Crystal record: MgFeGe2N4 (Cm)

This crystal was derived from MgSnGe2N4 (Cm; itself made from SnGeN2 by substitution) by replacing Sn by Fe.

PBEsol: plane-wave DFT (VASP), gave the structure
PET-OMat-S: machine-learned potential, relaxed for itself

Computing times, on virtual CPUs of a shared server
Method | k-points | One run
PBEsol (VASP) | 8×8×9 | 3.6 min on 12 CPUs
PET-OMat-S | n/a | under 1 s on 1 CPU
One run is the wall time to compute the 8-atom cell from scratch, at fixed geometry with those k-points, plus any analysis of its bands, orbitals and charges, which differs between methods.

A machine-learned potential finds that this structure, once disturbed, distorts and gains at least 228 meV per atom. The density of states is a broadened average over interpolated bands, and can be 20% or more from the value at the Fermi level itself. The orbitals' densities at the program's own Fermi level add up to more than the PBEsol density of states. Two such values in three are over 10% too low, and some by half. The spins were started parallel, and another order may lie lower.

The crystal is monoclinic (Cm). Its primitive cell in JSON:
{"lattice_angstrom": [[4.5431, -2.7308, -0.1403], [4.5431, 2.7308, -0.1403], [-2.8827, 0.0, 4.3196]], "species": ["N", "N", "N", "N", "Mg", "Ge", "Ge", "Fe"], "fractional": [[0.613, 0.613, 0.9619], [0.391, 0.391, 0.2371], [0.0023, 0.5102, 0.5966], [0.5102, 0.0023, 0.5966], [0.1638, 0.1638, 0.2221], [0.6185, 0.6185, 0.6134], [0.3839, 0.3839, 0.8808], [0.8173, 0.8173, 0.3914]]}

Property | PBEsol | PET-OMat-S
Formation energy (eV/atom) | 0.005 | 0.077
Spin moment per atom (μB) | 0.50 | n/a
Volume per atom (Å³) | 13.12 | 13.53
Density of states at E_F (states/eV per atom) | 0.18 | n/a

It has no band gap in PBEsol, and the states at the Fermi level are mainly Fe d.

At 0 K, PET-OMat-S finds it unstable, with imaginary vibration at the zone centre (down to 194i cm⁻¹).